Relaxed structures: NaScIn2Cl6

In NaScIn2Cl6, one In atom in 8 (site 2 of 2) was replaced by Mg, Cd or Hg. All runs used one cell of 40 atoms, in which the atoms and the lattice relaxed.

NaScIn2Cl6 (R3), relaxed in PBEsol (our DFT code):
{"group": "R3", "cell": {"a": 7.281, "c": 17.449}, "sites": [["Cl", "9b", 0.0145, 0.4395, 0.2399], ["Cl", "9b", 0.107, 0.7413, 0.0773], ["In", "3a", 0, 0, 0.2719], ["In", "3a", 0, 0, 0.7745], ["Na", "3a", 0, 0, 0.0011], ["Sc", "3a", 0, 0, 0.4971]]}

NaScIn2Cl6 (R3), relaxed in HISS (our DFT code):
{"group": "R3", "cell": {"a": 7.353, "c": 17.797}, "sites": [["Cl", "9b", 0.0152, 0.4496, 0.2397], ["Cl", "9b", 0.1177, 0.7546, 0.0791], ["In", "3a", 0, 0, 0.2716], ["In", "3a", 0, 0, 0.7709], ["Na", "3a", 0, 0, 0.0004], ["Sc", "3a", 0, 0, 0.4971]]}

NaScIn2Cl6 (R3), relaxed in HSE06 (our DFT code):
{"group": "R3", "cell": {"a": 7.386, "c": 17.986}, "sites": [["Cl", "9b", 0.0158, 0.4499, 0.2389], ["Cl", "9b", 0.1178, 0.7546, 0.0793], ["In", "3a", 0, 0, 0.2729], ["In", "3a", 0, 0, 0.7719], ["Na", "3a", 0, 0, 0.0002], ["Sc", "3a", 0, 0, 0.4968]]}

NaScIn2Cl6 (R3), relaxed in LDA (CP2K) (doubtful: it relaxed to a cell whose proportions differ from the given one's by over 8%):
{"group": "R3", "cell": {"a": 7.294, "c": 16.189}, "sites": [["Cl", "9b", 0.0297, 0.4357, 0.2525], ["Cl", "9b", 0.1025, 0.735, 0.0783], ["In", "3a", 0, 0, 0.2563], ["In", "3a", 0, 0, 0.7446], ["Na", "3a", 0, 0, 0.003], ["Sc", "3a", 0, 0, 0.5001]]}

Mg substituting for In (site 2 of 2) in NaScIn2Cl6 (R3), 1 in 8, spin-polarized, relaxed in r2SCAN (our DFT code):
{"group": "R3", "cell": {"a": 14.468, "c": 17.79}, "sites": [["Cl", "9b", 0.0143, 0.7244, 0.2399], ["Cl", "9b", 0.0147, 0.7784, 0.7513], ["Cl", "9b", 0.0189, 0.3716, 0.4284], ["Cl", "9b", 0.0616, 0.8973, 0.444], ["Cl", "9b", 0.0728, 0.2065, 0.9222], ["Cl", "9b", 0.1497, 0.1175, 0.0853], ["Cl", "9b", 0.1523, 0.0379, 0.6057], ["Cl", "9b", 0.1611, 0.0133, 0.2468], ["In", "3a", 0, 0, 0.7393], ["In", "9b", 0.0041, 0.5124, 0.2418], ["In", "9b", 0.1577, 0.814, 0.0659], ["Mg", "3a", 0, 0, 0.1794], ["Na", "3a", 0, 0, 0.9697], ["Na", "9b", 0.0141, 0.495, 0.0049], ["Sc", "3a", 0, 0, 0.519], ["Sc", "9b", 0.1705, 0.8162, 0.8329]]}

Mg substituting for In (site 2 of 2) in NaScIn2Cl6 (R3), 1 in 8, spin-polarized, relaxed in PBEsol (our DFT code):
{"group": "R3", "cell": {"a": 14.277, "c": 17.751}, "sites": [["Cl", "9b", 0.0138, 0.7792, 0.7521], ["Cl", "9b", 0.0164, 0.3663, 0.4353], ["Cl", "9b", 0.0198, 0.7254, 0.2365], ["Cl", "9b", 0.0595, 0.8958, 0.4449], ["Cl", "9b", 0.0765, 0.2073, 0.923], ["Cl", "9b", 0.1491, 0.0259, 0.6091], ["Cl", "9b", 0.1502, 0.1172, 0.0858], ["Cl", "9b", 0.1625, 0.0185, 0.2498], ["In", "3a", 0, 0, 0.7392], ["In", "9b", 0.153, 0.8071, 0.064], ["In", "9b", 0.1621, 0.8234, 0.5632], ["Mg", "3a", 0, 0, 0.1805], ["Na", "3a", 0, 0, 0.9698], ["Na", "9b", 0.0143, 0.4919, 0.0036], ["Sc", "3a", 0, 0, 0.5229], ["Sc", "9b", 0.1689, 0.8145, 0.8334]]}

Mg substituting for In (site 2 of 2) in NaScIn2Cl6 (R3), 1 in 8, spin-polarized, relaxed in r2SCAN+rVV10 (our DFT code) (doubtful):
{"group": "R3", "cell": {"a": 14.391, "c": 17.443}, "sites": [["Cl", "9b", 0.0129, 0.1607, 0.7521], ["Cl", "9b", 0.0334, 0.8836, 0.9174], ["Cl", "9b", 0.0365, 0.3515, 0.9067], ["Cl", "9b", 0.037, 0.1525, 0.393], ["Cl", "9b", 0.0584, 0.6825, 0.4288], ["Cl", "9b", 0.1138, 0.6845, 0.9198], ["Cl", "9b", 0.1652, 0.1031, 0.5567], ["Cl", "9b", 0.1993, 0.4604, 0.7448], ["In", "3a", 0, 0, 0.2574], ["In", "9b", 0.0123, 0.5218, 0.2641], ["In", "9b", 0.1596, 0.822, 0.0838], ["Mg", "3a", 0, 0, 0.8213], ["Na", "3a", 0, 0, 0.034], ["Na", "9b", 0.1617, 0.3475, 0.3287], ["Sc", "3a", 0, 0, 0.4814], ["Sc", "9b", 0.0213, 0.5165, 0.5012]]}

Mg substituting for In (site 2 of 2) in NaScIn2Cl6 (R3), 1 in 8, spin-polarized, relaxed in HISS (our DFT code):
{"group": "R3", "cell": {"a": 14.504, "c": 17.9}, "sites": [["Cl", "9b", 0.0133, 0.7243, 0.2401], ["Cl", "9b", 0.0154, 0.778, 0.7518], ["Cl", "9b", 0.0171, 0.3717, 0.428], ["Cl", "9b", 0.0618, 0.8986, 0.4454], ["Cl", "9b", 0.0733, 0.2062, 0.9204], ["Cl", "9b", 0.1489, 0.118, 0.0865], ["Cl", "9b", 0.1514, 0.039, 0.6054], ["Cl", "9b", 0.1611, 0.0142, 0.2458], ["In", "3a", 0, 0, 0.7397], ["In", "9b", 0.0038, 0.5124, 0.2438], ["In", "9b", 0.1576, 0.8131, 0.063], ["Mg", "3a", 0, 0, 0.1796], ["Na", "3a", 0, 0, 0.9706], ["Na", "9b", 0.014, 0.4959, 0.0053], ["Sc", "3a", 0, 0, 0.5197], ["Sc", "9b", 0.1708, 0.8154, 0.8326]]}

Mg substituting for In (site 2 of 2) in NaScIn2Cl6 (R3), 1 in 8, spin-polarized, relaxed in HSE06 (our DFT code):
{"group": "R3", "cell": {"a": 14.559, "c": 18.132}, "sites": [["Cl", "9b", 0.0108, 0.7228, 0.2427], ["Cl", "9b", 0.013, 0.7771, 0.7557], ["Cl", "9b", 0.0187, 0.3735, 0.4294], ["Cl", "9b", 0.0609, 0.8986, 0.4442], ["Cl", "9b", 0.072, 0.2054, 0.9207], ["Cl", "9b", 0.1496, 0.1189, 0.0884], ["Cl", "9b", 0.1521, 0.0396, 0.6033], ["Cl", "9b", 0.1615, 0.014, 0.2453], ["In", "3a", 0, 0, 0.7371], ["In", "9b", 0.0024, 0.5108, 0.2381], ["In", "9b", 0.159, 0.8145, 0.0619], ["Mg", "3a", 0, 0, 0.1801], ["Na", "3a", 0, 0, 0.973], ["Na", "9b", 0.0135, 0.4959, 0.0049], ["Sc", "3a", 0, 0, 0.5191], ["Sc", "9b", 0.1702, 0.8154, 0.8337]]}

Cd substituting for In (site 2 of 2) in NaScIn2Cl6 (R3), 1 in 8, spin-polarized, relaxed in r2SCAN (our DFT code):
{"group": "R3", "cell": {"a": 14.624, "c": 17.659}, "sites": [["Cd", "3a", 0, 0, 0.7925], ["Cl", "9b", 0.0082, 0.7208, 0.7484], ["Cl", "9b", 0.015, 0.2114, 0.7464], ["Cl", "9b", 0.0432, 0.1525, 0.4068], ["Cl", "9b", 0.052, 0.8836, 0.9094], ["Cl", "9b", 0.0534, 0.3767, 0.9075], ["Cl", "9b", 0.1153, 0.6757, 0.9094], ["Cl", "9b", 0.1618, 0.1088, 0.568], ["Cl", "9b", 0.1868, 0.0607, 0.0786], ["In", "3a", 0, 0, 0.2671], ["In", "9b", 0.0036, 0.5038, 0.2705], ["In", "9b", 0.1646, 0.8274, 0.0997], ["Na", "3a", 0, 0, 0.0079], ["Na", "9b", 0.1658, 0.3374, 0.332], ["Sc", "3a", 0, 0, 0.4931], ["Sc", "9b", 0.0046, 0.5035, 0.4982]]}

Cd substituting for In (site 2 of 2) in NaScIn2Cl6 (R3), 1 in 8, spin-polarized, relaxed in PBEsol (our DFT code):
{"group": "R3", "cell": {"a": 14.497, "c": 17.502}, "sites": [["Cd", "3a", 0, 0, 0.7966], ["Cl", "9b", 0.0086, 0.7164, 0.7469], ["Cl", "9b", 0.0178, 0.2017, 0.7465], ["Cl", "9b", 0.0374, 0.1509, 0.4052], ["Cl", "9b", 0.0472, 0.8761, 0.911], ["Cl", "9b", 0.0492, 0.372, 0.905], ["Cl", "9b", 0.1189, 0.6735, 0.9064], ["Cl", "9b", 0.1614, 0.1106, 0.567], ["Cl", "9b", 0.1912, 0.0579, 0.0762], ["In", "3a", 0, 0, 0.2684], ["In", "9b", 0.0062, 0.5076, 0.2725], ["In", "9b", 0.1651, 0.8307, 0.1052], ["Na", "3a", 0, 0, 0.0091], ["Na", "9b", 0.1641, 0.3383, 0.3332], ["Sc", "3a", 0, 0, 0.4917], ["Sc", "9b", 0.0055, 0.5052, 0.498]]}

Cd substituting for In (site 2 of 2) in NaScIn2Cl6 (R3), 1 in 8, spin-polarized, relaxed in r2SCAN+rVV10 (our DFT code) (doubtful):
{"group": "R3", "cell": {"a": 14.584, "c": 17.121}, "sites": [["Cd", "3a", 0, 0, 0.787], ["Cl", "9b", 0.0041, 0.719, 0.7539], ["Cl", "9b", 0.0134, 0.2067, 0.7466], ["Cl", "9b", 0.0401, 0.1523, 0.4057], ["Cl", "9b", 0.0478, 0.3696, 0.9125], ["Cl", "9b", 0.0522, 0.8851, 0.9151], ["Cl", "9b", 0.1216, 0.685, 0.9201], ["Cl", "9b", 0.1609, 0.1126, 0.5702], ["Cl", "9b", 0.1886, 0.0616, 0.0806], ["In", "3a", 0, 0, 0.2607], ["In", "9b", 0.0013, 0.5051, 0.2606], ["In", "9b", 0.1656, 0.8261, 0.0806], ["Na", "3a", 0, 0, 0.0134], ["Na", "9b", 0.1665, 0.3375, 0.3305], ["Sc", "3a", 0, 0, 0.4949], ["Sc", "9b", 0.0074, 0.5036, 0.5]]}

Cd substituting for In (site 2 of 2) in NaScIn2Cl6 (R3), 1 in 8, spin-polarized, relaxed in HISS (our DFT code):
{"group": "R3", "cell": {"a": 14.655, "c": 17.905}, "sites": [["Cd", "3a", 0, 0, 0.7944], ["Cl", "9b", 0.0104, 0.7225, 0.7479], ["Cl", "9b", 0.0159, 0.2169, 0.7461], ["Cl", "9b", 0.0441, 0.1519, 0.4079], ["Cl", "9b", 0.0536, 0.8849, 0.9064], ["Cl", "9b", 0.0554, 0.3787, 0.9056], ["Cl", "9b", 0.1143, 0.676, 0.9076], ["Cl", "9b", 0.1609, 0.1075, 0.567], ["Cl", "9b", 0.1853, 0.0615, 0.0796], ["In", "3a", 0, 0, 0.2694], ["In", "9b", 0.0048, 0.504, 0.2735], ["In", "9b", 0.1657, 0.8297, 0.1031], ["Na", "3a", 0, 0, 0.0067], ["Na", "9b", 0.1664, 0.337, 0.3323], ["Sc", "3a", 0, 0, 0.4926], ["Sc", "9b", 0.0035, 0.5028, 0.4972]]}

Cd substituting for In (site 2 of 2) in NaScIn2Cl6 (R3), 1 in 8, spin-polarized, relaxed in HSE06 (our DFT code):
{"group": "R3", "cell": {"a": 14.719, "c": 18.077}, "sites": [["Cd", "3a", 0, 0, 0.2058], ["Cl", "9b", 0.009, 0.7812, 0.7605], ["Cl", "9b", 0.0107, 0.2885, 0.7619], ["Cl", "9b", 0.0531, 0.8927, 0.4332], ["Cl", "9b", 0.0554, 0.677, 0.9189], ["Cl", "9b", 0.0613, 0.186, 0.9206], ["Cl", "9b", 0.1345, 0.4518, 0.9199], ["Cl", "9b", 0.152, 0.0441, 0.5916], ["Cl", "9b", 0.17, 0.1169, 0.0938], ["In", "3a", 0, 0, 0.7292], ["In", "9b", 0.0023, 0.5038, 0.229], ["In", "9b", 0.1671, 0.829, 0.0591], ["Na", "3a", 0, 0, 0.9938], ["Na", "9b", 0.0038, 0.4993, 0.0009], ["Sc", "3a", 0, 0, 0.5076], ["Sc", "9b", 0.1672, 0.8302, 0.8366]]}

Hg substituting for In (site 2 of 2) in NaScIn2Cl6 (R3), 1 in 8, spin-polarized, relaxed in r2SCAN (our DFT code):
{"group": "R3", "cell": {"a": 14.743, "c": 17.249}, "sites": [["Cl", "9b", 0.0064, 0.2023, 0.7593], ["Cl", "9b", 0.0139, 0.7266, 0.7455], ["Cl", "9b", 0.048, 0.8652, 0.9238], ["Cl", "9b", 0.0504, 0.1541, 0.4117], ["Cl", "9b", 0.0586, 0.3723, 0.9207], ["Cl", "9b", 0.1194, 0.6732, 0.9086], ["Cl", "9b", 0.1572, 0.1039, 0.578], ["Cl", "9b", 0.1916, 0.0532, 0.0795], ["Hg", "3a", 0, 0, 0.7313], ["In", "3a", 0, 0, 0.2654], ["In", "9b", 0.0033, 0.5038, 0.2611], ["In", "9b", 0.1642, 0.8251, 0.0738], ["Na", "3a", 0, 0, 0.0046], ["Na", "9b", 0.1651, 0.3365, 0.3326], ["Sc", "3a", 0, 0, 0.4976], ["Sc", "9b", 0.0047, 0.5041, 0.501]]}

Hg substituting for In (site 2 of 2) in NaScIn2Cl6 (R3), 1 in 8, spin-polarized, relaxed in PBEsol (our DFT code):
{"group": "R3", "cell": {"a": 14.61, "c": 17.109}, "sites": [["Cl", "9b", 0.0116, 0.7191, 0.7473], ["Cl", "9b", 0.0161, 0.2027, 0.7521], ["Cl", "9b", 0.0366, 0.1507, 0.4089], ["Cl", "9b", 0.0514, 0.3754, 0.9083], ["Cl", "9b", 0.054, 0.8634, 0.9264], ["Cl", "9b", 0.1227, 0.6689, 0.9055], ["Cl", "9b", 0.1575, 0.1115, 0.5747], ["Cl", "9b", 0.1903, 0.0555, 0.0762], ["Hg", "3a", 0, 0, 0.7191], ["In", "3a", 0, 0, 0.2661], ["In", "9b", 0.0004, 0.5028, 0.268], ["In", "9b", 0.0043, 0.5051, 0.7651], ["Na", "3a", 0, 0, 0.9978], ["Na", "9b", 0.164, 0.3368, 0.3358], ["Sc", "3a", 0, 0, 0.4941], ["Sc", "9b", 0.002, 0.504, 0.5011]]}

Hg substituting for In (site 2 of 2) in NaScIn2Cl6 (R3), 1 in 8, spin-polarized, relaxed in r2SCAN+rVV10 (our DFT code) (doubtful):
{"group": "R3", "cell": {"a": 14.613, "c": 17.023}, "sites": [["Cl", "9b", 0.0056, 0.2028, 0.7579], ["Cl", "9b", 0.0123, 0.7249, 0.7458], ["Cl", "9b", 0.0477, 0.867, 0.9232], ["Cl", "9b", 0.0494, 0.1552, 0.4119], ["Cl", "9b", 0.0568, 0.3723, 0.9206], ["Cl", "9b", 0.1198, 0.673, 0.9102], ["Cl", "9b", 0.1579, 0.1059, 0.5789], ["Cl", "9b", 0.1895, 0.0528, 0.0795], ["Hg", "3a", 0, 0, 0.7353], ["In", "3a", 0, 0, 0.2612], ["In", "9b", 0.0031, 0.5036, 0.2571], ["In", "9b", 0.1649, 0.8263, 0.077], ["Na", "3a", 0, 0, 0.0051], ["Na", "9b", 0.1652, 0.336, 0.3326], ["Sc", "3a", 0, 0, 0.4978], ["Sc", "9b", 0.0046, 0.5039, 0.5008]]}

Hg substituting for In (site 2 of 2) in NaScIn2Cl6 (R3), 1 in 8, spin-polarized, relaxed in HISS (our DFT code):
{"group": "R3", "cell": {"a": 14.82, "c": 17.295}, "sites": [["Cl", "9b", 0.0086, 0.2026, 0.759], ["Cl", "9b", 0.014, 0.727, 0.747], ["Cl", "9b", 0.0497, 0.8651, 0.9245], ["Cl", "9b", 0.0502, 0.1531, 0.412], ["Cl", "9b", 0.0585, 0.3713, 0.9203], ["Cl", "9b", 0.1211, 0.6763, 0.9099], ["Cl", "9b", 0.1553, 0.1031, 0.5783], ["Cl", "9b", 0.1933, 0.055, 0.08], ["Hg", "3a", 0, 0, 0.7266], ["In", "3a", 0, 0, 0.2651], ["In", "9b", 0.0036, 0.5037, 0.2626], ["In", "9b", 0.1639, 0.8242, 0.0705], ["Na", "3a", 0, 0, 0.0043], ["Na", "9b", 0.1652, 0.3366, 0.3324], ["Sc", "3a", 0, 0, 0.4971], ["Sc", "9b", 0.0053, 0.5041, 0.501]]}

Hg substituting for In (site 2 of 2) in NaScIn2Cl6 (R3), 1 in 8, spin-polarized, relaxed in HSE06 (our DFT code):
{"group": "R3", "cell": {"a": 14.868, "c": 17.489}, "sites": [["Cl", "9b", 0.0092, 0.2022, 0.7589], ["Cl", "9b", 0.0139, 0.7265, 0.7472], ["Cl", "9b", 0.0495, 0.8652, 0.9234], ["Cl", "9b", 0.05, 0.1532, 0.4122], ["Cl", "9b", 0.0586, 0.3714, 0.9189], ["Cl", "9b", 0.1204, 0.6751, 0.9083], ["Cl", "9b", 0.1562, 0.1033, 0.5765], ["Cl", "9b", 0.1934, 0.055, 0.0806], ["Hg", "3a", 0, 0, 0.7331], ["In", "3a", 0, 0, 0.2665], ["In", "9b", 0.0045, 0.5044, 0.2639], ["In", "9b", 0.164, 0.8244, 0.0717], ["Na", "3a", 0, 0, 0.0039], ["Na", "9b", 0.1653, 0.3371, 0.3324], ["Sc", "3a", 0, 0, 0.4971], ["Sc", "9b", 0.0049, 0.5046, 0.5011]]}

Hg substituting for In (site 2 of 2) in NaScIn2Cl6 (R3), 1 in 8, spin-polarized, relaxed in LDA (CP2K):
{"group": "R3", "cell": {"a": 14.503, "c": 16.263}, "sites": [["Cl", "9b", 0.0088, 0.1996, 0.7561], ["Cl", "9b", 0.0141, 0.7213, 0.7461], ["Cl", "9b", 0.0369, 0.1505, 0.4082], ["Cl", "9b", 0.0487, 0.8614, 0.9285], ["Cl", "9b", 0.0504, 0.3676, 0.9204], ["Cl", "9b", 0.1285, 0.6775, 0.9141], ["Cl", "9b", 0.1561, 0.1143, 0.5792], ["Cl", "9b", 0.1919, 0.051, 0.0765], ["Hg", "3a", 0, 0, 0.7315], ["In", "3a", 0, 0, 0.2557], ["In", "9b", 0.0003, 0.5015, 0.253], ["In", "9b", 0.1634, 0.8275, 0.0823], ["Na", "3a", 0, 0, 0.0009], ["Na", "9b", 0.1656, 0.3353, 0.3344], ["Sc", "3a", 0, 0, 0.497], ["Sc", "9b", 0.0034, 0.5022, 0.5013]]}
